Relaxed structures: InAl3As4

In InAl3As4, every As atom was replaced by P or Sb. Each began in the structure of InAl3As4, and the atoms and the lattice relaxed within its symmetry.

InAl3Sb4 (Amm2), relaxed in PBE (VASP):
{"group": "Amm2", "cell": {"a": 4.477, "b": 8.952, "c": 12.647}, "sites": [["Al", "2a", 0, 0, 0.0002], ["Al", "4e", 0.5, 0.2493, 0.2501], ["In", "2a", 0, 0, 0.4994], ["Sb", "2b", 0.5, 0, 0.1249], ["Sb", "2b", 0.5, 0, 0.6339], ["Sb", "4d", 0, 0.2414, 0.8707]]}

InAl3P4 (Amm2), held on the lattice of InAl3As4, relaxed in PBE (VASP):
{"group": "Amm2", "cell": {"a": 4.132, "b": 8.261, "c": 11.682}, "sites": [["Al", "2a", 0, 0, 0.9993], ["Al", "4e", 0.5, 0.2488, 0.7502], ["In", "2a", 0, 0, 0.4999], ["P", "2b", 0.5, 0, 0.125], ["P", "2b", 0.5, 0, 0.6362], ["P", "4d", 0, 0.2394, 0.8696]]}
